Relaxed structures: MgCd2HgS4

In MgCd2HgS4, every Mg atom was replaced by Be, Zn or Sn. Each began in the structure of MgCd2HgS4, and the atoms and the lattice relaxed within its symmetry.

MgCd2HgS4 (I-42m), relaxed in LDA (GPAW):
{"group": "I-42m", "cell": {"a": 5.714, "c": 11.495}, "sites": [["Cd", "4d", 0, 0.5, 0.25], ["Hg", "2b", 0, 0, 0.5], ["Mg", "2a", 0, 0, 0], ["S", "8i", 0.242, 0.242, 0.8761]]}

MgCd2HgS4 (I-42m), relaxed in rMS-RPBEl (VASP):
{"group": "I-42m", "cell": {"a": 5.881, "c": 11.824}, "sites": [["Cd", "4d", 0, 0.5, 0.25], ["Hg", "2b", 0, 0, 0.5], ["Mg", "2a", 0, 0, 0], ["S", "8i", 0.2418, 0.2418, 0.8773]]}

BeCd2HgS4 (I-42m), relaxed in PBEsol (VASP):
{"group": "I-42m", "cell": {"a": 5.596, "c": 11.076}, "sites": [["Be", "2a", 0, 0, 0], ["Cd", "4d", 0, 0.5, 0.25], ["Hg", "2b", 0, 0, 0.5], ["S", "8i", 0.2162, 0.2162, 0.8879]]}

BeCd2HgS4 (I-42m), relaxed in r2SCAN (VASP):
{"group": "I-42m", "cell": {"a": 5.649, "c": 11.143}, "sites": [["Be", "2a", 0, 0, 0], ["Cd", "4d", 0, 0.5, 0.25], ["Hg", "2b", 0, 0, 0.5], ["S", "8i", 0.2158, 0.2158, 0.8879]]}

ZnCd2HgS4 (I-42m), relaxed in r2SCAN (VASP):
{"group": "I-42m", "cell": {"a": 5.779, "c": 11.485}, "sites": [["Cd", "4d", 0, 0.5, 0.25], ["Hg", "2b", 0, 0, 0.5], ["S", "8i", 0.2325, 0.2325, 0.8809], ["Zn", "2a", 0, 0, 0]]}

SnCd2HgS4 (I-42m), relaxed in PBEsol (VASP):
{"group": "I-42m", "cell": {"a": 5.983, "c": 12.008}, "sites": [["Cd", "4d", 0, 0.5, 0.25], ["Hg", "2b", 0, 0, 0.5], ["S", "8i", 0.2355, 0.2355, 0.3669], ["Sn", "2a", 0, 0, 0]]}

SnCd2HgS4 (I-42m), relaxed in r2SCAN (VASP):
{"group": "I-42m", "cell": {"a": 6.036, "c": 12.105}, "sites": [["Cd", "4d", 0, 0.5, 0.25], ["Hg", "2b", 0, 0, 0.5], ["S", "8i", 0.2354, 0.2354, 0.3668], ["Sn", "2a", 0, 0, 0]]}

SnCd2HgS4 (I-42m), relaxed in LDA (GPAW):
{"group": "I-42m", "cell": {"a": 5.897, "c": 11.887}, "sites": [["Cd", "4d", 0, 0.5, 0.25], ["Hg", "2b", 0, 0, 0.5], ["S", "8i", 0.2352, 0.2352, 0.366], ["Sn", "2a", 0, 0, 0]]}

SnCd2HgS4 (I-42m), relaxed in rMS-RPBEl (VASP):
{"group": "I-42m", "cell": {"a": 6.093, "c": 12.206}, "sites": [["Cd", "4d", 0, 0.5, 0.25], ["Hg", "2b", 0, 0, 0.5], ["S", "8i", 0.2353, 0.2353, 0.3673], ["Sn", "2a", 0, 0, 0]]}
